Relaxed structures: Ge2Si3

Biaxial strain was applied to Ge2Si3 in the (0001) plane. Positive strain is tensile. Indices refer to the conventional cell of the ordered crystal (R3m). On the cubic axes of the simpler crystal in which Si and Ge aren't told apart, (0001) is of the type {111}. The atoms and the rest of the lattice relaxed, so that the only stress is the imposed one.

Ge2Si3 (R3m), relaxed in PBEsol (VASP):
{"group": "R3m", "cell": {"a": 3.905, "c": 47.798}, "sites": [["Ge", "3a", 0, 0, 0.299], ["Ge", "3a", 0, 0, 0.3503], ["Ge", "3a", 0, 0, 0.7017], ["Ge", "3a", 0, 0, 0.8988], ["Si", "3a", 0, 0, 0.101], ["Si", "3a", 0, 0, 0.1503], ["Si", "3a", 0, 0, 0.4995], ["Si", "3a", 0, 0, 0.5486], ["Si", "3a", 0, 0, 0.7518], ["Si", "3a", 0, 0, 0.949]]}

Ge2Si3 (R3m), relaxed in r2SCAN (VASP):
{"group": "R3m", "cell": {"a": 3.911, "c": 47.889}, "sites": [["Ge", "3a", 0, 0, 0.2991], ["Ge", "3a", 0, 0, 0.3503], ["Ge", "3a", 0, 0, 0.7017], ["Ge", "3a", 0, 0, 0.8988], ["Si", "3a", 0, 0, 0.101], ["Si", "3a", 0, 0, 0.1503], ["Si", "3a", 0, 0, 0.4995], ["Si", "3a", 0, 0, 0.5486], ["Si", "3a", 0, 0, 0.7519], ["Si", "3a", 0, 0, 0.949]]}

Ge2Si3 (R3m), +1% biaxial strain in the (0001) plane, relaxed in PBEsol (VASP):
{"group": "Cm", "cell": {"a": 6.831, "b": 3.945, "c": 16.029, "beta": 98.16}, "sites": [["Ge", "2a", 0.1013, 0, 0.304], ["Ge", "2a", 0.1495, 0.5, 0.9487], ["Ge", "2a", 0.2011, 0.5, 0.1033], ["Ge", "2a", 0.2984, 0, 0.8954], ["Si", "2a", 0.0006, 0.5, 0.5019], ["Si", "2a", 0.0509, 0, 0.1527], ["Si", "2a", 0.248, 0, 0.7441], ["Si", "2a", 0.3496, 0.5, 0.5488], ["Si", "2a", 0.3991, 0.5, 0.6974], ["Si", "2a", 0.4513, 0, 0.3538]]}

Ge2Si3 (R3m), +2% biaxial strain in the (0001) plane, relaxed in PBEsol (VASP):
{"group": "Cm", "cell": {"a": 6.899, "b": 3.984, "c": 15.973, "beta": 98.27}, "sites": [["Ge", "2a", 0.1016, 0, 0.3044], ["Ge", "2a", 0.1493, 0.5, 0.9483], ["Ge", "2a", 0.2013, 0.5, 0.1037], ["Ge", "2a", 0.2984, 0, 0.8957], ["Si", "2a", 0.0008, 0.5, 0.5022], ["Si", "2a", 0.0509, 0, 0.1524], ["Si", "2a", 0.2479, 0, 0.7437], ["Si", "2a", 0.3495, 0.5, 0.5484], ["Si", "2a", 0.3992, 0.5, 0.6977], ["Si", "2a", 0.4513, 0, 0.3535]]}

Ge2Si3 (R3m), +2% biaxial strain in the (0001) plane, relaxed in r2SCAN (VASP):
{"group": "Cm", "cell": {"a": 6.916, "b": 3.986, "c": 16.017, "beta": 98.3}, "sites": [["Ge", "2a", 0.1015, 0, 0.3043], ["Ge", "2a", 0.1493, 0.5, 0.9483], ["Ge", "2a", 0.2013, 0.5, 0.1035], ["Ge", "2a", 0.2986, 0, 0.8958], ["Si", "2a", 0.0007, 0.5, 0.5021], ["Si", "2a", 0.0508, 0, 0.1524], ["Si", "2a", 0.2478, 0, 0.7438], ["Si", "2a", 0.3495, 0.5, 0.5486], ["Si", "2a", 0.3992, 0.5, 0.6975], ["Si", "2a", 0.4512, 0, 0.3537]]}

Ge2Si3 (R3m), +3% biaxial strain in the (0001) plane, relaxed in PBEsol (VASP):
{"group": "Cm", "cell": {"a": 6.967, "b": 4.024, "c": 15.919, "beta": 98.39}, "sites": [["Ge", "2a", 0.1017, 0, 0.3047], ["Ge", "2a", 0.1491, 0.5, 0.9479], ["Ge", "2a", 0.2013, 0.5, 0.104], ["Ge", "2a", 0.2985, 0, 0.896], ["Si", "2a", 0.0009, 0.5, 0.5025], ["Si", "2a", 0.0507, 0, 0.1521], ["Si", "2a", 0.2478, 0, 0.7434], ["Si", "2a", 0.3494, 0.5, 0.5481], ["Si", "2a", 0.3993, 0.5, 0.698], ["Si", "2a", 0.4512, 0, 0.3532]]}

Ge2Si3 (R3m), +3% biaxial strain in the (0001) plane, other dimensions held, relaxed in PBEsol (VASP):
{"group": "Cm", "cell": {"a": 6.967, "b": 4.024, "c": 16.094, "beta": 98.3}, "sites": [["Ge", "2a", 0.1016, 0, 0.3045], ["Ge", "2a", 0.1493, 0.5, 0.9482], ["Ge", "2a", 0.2012, 0.5, 0.1037], ["Ge", "2a", 0.2984, 0, 0.8957], ["Si", "2a", 0.0008, 0.5, 0.5022], ["Si", "2a", 0.0508, 0, 0.1524], ["Si", "2a", 0.2479, 0, 0.7437], ["Si", "2a", 0.3495, 0.5, 0.5485], ["Si", "2a", 0.3992, 0.5, 0.6976], ["Si", "2a", 0.4513, 0, 0.3536]]}
